Relaxed structures: NaRuBiSbO6

Biaxial strain was applied to NaRuBiSbO6 in the (0001) plane. Positive strain is tensile. Indices refer to the conventional cell of the ordered crystal (R3). The atoms and the rest of the lattice relaxed, so that the only stress is the imposed one.

NaRuBiSbO6 (R3), spin-polarized, relaxed in r2SCAN (VASP):
{"group": "R3", "cell": {"a": 5.43, "c": 15.44}, "sites": [["Bi", "3a", 0, 0, 0.2762], ["Na", "3a", 0, 0, 0.0051], ["O", "9b", 0.0075, 0.6276, 0.0664], ["O", "9b", 0.0487, 0.3517, 0.5437], ["Ru", "3a", 0, 0, 0.4763], ["Sb", "3a", 0, 0, 0.7964]]}

NaRuBiSbO6 (R3), spin-polarized, relaxed in PBEsol (VASP):
{"group": "R3", "cell": {"a": 5.443, "c": 15.393}, "sites": [["Bi", "3a", 0, 0, 0.7245], ["Na", "3a", 0, 0, 0.9946], ["O", "9b", 0.0096, 0.3806, 0.7892], ["O", "9b", 0.0518, 0.7, 0.2672], ["Ru", "3a", 0, 0, 0.5234], ["Sb", "3a", 0, 0, 0.2043]]}

NaRuBiSbO6 (R3), -1.2% biaxial strain in the (0001) plane, spin-polarized, relaxed in r2SCAN (VASP):
{"group": "R3", "cell": {"a": 5.365, "c": 15.656}, "sites": [["Bi", "3a", 0, 0, 0.7232], ["Na", "3a", 0, 0, 0.9969], ["O", "9b", 0.0182, 0.3814, 0.7896], ["O", "9b", 0.0445, 0.7039, 0.2665], ["Ru", "3a", 0, 0, 0.5239], ["Sb", "3a", 0, 0, 0.2033]]}

NaRuBiSbO6 (R3), -1.2% biaxial strain in the (0001) plane, spin-polarized, relaxed in PBEsol (VASP):
{"group": "R3", "cell": {"a": 5.378, "c": 15.618}, "sites": [["Bi", "3a", 0, 0, 0.7238], ["Na", "3a", 0, 0, 0.9961], ["O", "9b", 0.0101, 0.3804, 0.7893], ["O", "9b", 0.05, 0.6994, 0.2668], ["Ru", "3a", 0, 0, 0.5237], ["Sb", "3a", 0, 0, 0.204]]}

NaRuBiSbO6 (R3), +1.2% biaxial strain in the (0001) plane, spin-polarized, relaxed in r2SCAN (VASP):
{"group": "R3", "cell": {"a": 5.495, "c": 15.225}, "sites": [["Bi", "3a", 0, 0, 0.7244], ["Na", "3a", 0, 0, 0.9935], ["O", "9b", 0.0185, 0.3827, 0.7895], ["O", "9b", 0.0482, 0.707, 0.2673], ["Ru", "3a", 0, 0, 0.5235], ["Sb", "3a", 0, 0, 0.2038]]}

NaRuBiSbO6 (R3), +1.2% biaxial strain in the (0001) plane, spin-polarized, relaxed in PBEsol (VASP):
{"group": "R3", "cell": {"a": 5.508, "c": 15.174}, "sites": [["Bi", "3a", 0, 0, 0.2748], ["Na", "3a", 0, 0, 0.0069], ["O", "9b", 0.02, 0.6333, 0.0658], ["O", "9b", 0.0475, 0.3423, 0.5443], ["Ru", "3a", 0, 0, 0.4769], ["Sb", "3a", 0, 0, 0.7954]]}

NaRuBiSbO6 (R3), +2.4% biaxial strain in the (0001) plane, spin-polarized, relaxed in r2SCAN (VASP):
{"group": "R3", "cell": {"a": 5.56, "c": 15.014}, "sites": [["Bi", "3a", 0, 0, 0.7249], ["Na", "3a", 0, 0, 0.992], ["O", "9b", 0.0186, 0.3832, 0.7894], ["O", "9b", 0.0496, 0.7079, 0.2677], ["Ru", "3a", 0, 0, 0.5234], ["Sb", "3a", 0, 0, 0.204]]}

NaRuBiSbO6 (R3), +2.4% biaxial strain in the (0001) plane, spin-polarized, relaxed in PBEsol (VASP):
{"group": "R3", "cell": {"a": 5.573, "c": 14.966}, "sites": [["Bi", "3a", 0, 0, 0.2741], ["Na", "3a", 0, 0, 0.0084], ["O", "9b", 0.0223, 0.634, 0.0655], ["O", "9b", 0.0475, 0.3415, 0.5444], ["Ru", "3a", 0, 0, 0.4771], ["Sb", "3a", 0, 0, 0.795]]}

NaRuBiSbO6 (R3), +2.4% biaxial strain in the (0001) plane, other dimensions held, spin-polarized, relaxed in r2SCAN (VASP):
{"group": "R3", "cell": {"a": 5.56, "c": 15.44}, "sites": [["Bi", "3a", 0, 0, 0.7256], ["Na", "3a", 0, 0, 0.9899], ["O", "9b", 0.0188, 0.3779, 0.7912], ["O", "9b", 0.0536, 0.7116, 0.2664], ["Ru", "3a", 0, 0, 0.5243], ["Sb", "3a", 0, 0, 0.2033]]}

NaRuBiSbO6 (R3), +2.4% biaxial strain in the (0001) plane, other dimensions held, spin-polarized, relaxed in PBEsol (VASP):
{"group": "R3", "cell": {"a": 5.573, "c": 15.393}, "sites": [["Bi", "3a", 0, 0, 0.2739], ["Na", "3a", 0, 0, 0.0105], ["O", "9b", 0.0224, 0.6304, 0.0667], ["O", "9b", 0.0417, 0.3402, 0.5426], ["Ru", "3a", 0, 0, 0.4761], ["Sb", "3a", 0, 0, 0.7958]]}
